Tetragonal SrMg2PtCd from first principles

This crystal was modelled from SrMg2PtIn (I4mm) by replacing In by Cd.

Structure relaxed by r2SCAN in our DFT code. Relaxed separately: PBEsol (our DFT code).

Computing times, on virtual CPUs of a shared AMD EPYC server
Method | k-points | One run
r2SCAN (our DFT code) | 9×9×9 | 67 s on 1 CPU
PBEsol (our DFT code) | 9×9×9 | 31 s on 1 CPU
r2SCAN+SOC (VASP) | 9×9×9 | not given
OFR2 (VASP) | 9×9×9 | not given
HSE06 (our DFT code) | 7×7×7 | 66 s on 4 CPUs
One run is the wall time to compute the 5-atom cell from scratch, at fixed geometry with those k-points, plus any analysis of its bands, orbitals and charges, which differs between methods.

The plasma energy is the unscreened one, from the bands' slopes on the Fermi surface, which was sampled on a fine grid of its own, and not on the k-mesh. It is not the plasmon's energy, which is shifted by transitions between bands. Among metals that have been measured, Drude fits to optical data mostly come within 10% of such values for simple and noble metals. They are up to about 40% lower for transition metals and their compounds, and lower still for strongly correlated ones. The mean over directions is a root mean square. Spin-orbit coupling can matter with Pt: in tests on metals with 5d elements, it lowered the plasma energy by 5% typically and 17% at most. The resistivity is only the part that phonons cause in a perfect, ordered crystal, by the Boltzmann equation with harmonic phonons and no thermal expansion. In tests, half of 74 compounds measured 1.1 to 2 times r2SCAN's value, or 1.2 to 2.1 times PBEsol's, in part from their defects. A quarter measured more, carbides often several times as much, and a few about a third less than was computed. Spin-orbit coupling is left out, and can matter with Pt: in tests with Ta, W, Re, Ir and Pt, leaving it out put the resistivity 4 to 36% low. The mean over directions is the inverse of the mean conductivity, and is near a polycrystal's value.

Property | r2SCAN | PBEsol
Formation energy (eV/atom) | −0.537 | −0.473
Volume per atom (Å³) | 24.42 | 23.87
Resistivity from phonons at 300 K (mean over directions), in μΩ cm | 14.6 | 14.5
Drude plasma energy (mean over directions), in eV | 5.15 | 5.08

It has no band gap in r2SCAN. It has none in HSE06 either.

At 0 K, r2SCAN finds no imaginary vibration in a supercell of 135 atoms.

{"space_group": "I4mm (No. 107)", "abc_angstrom": [4.383, 4.383, 12.71], "angles": [90, 90, 90], "sites": [["Mg", "4b", 0, 0.5, 0.2764], ["Sr", "2a", 0, 0, 0.9994], ["Cd", "2a", 0, 0, 0.6154], ["Pt", "2a", 0, 0, 0.3983]]}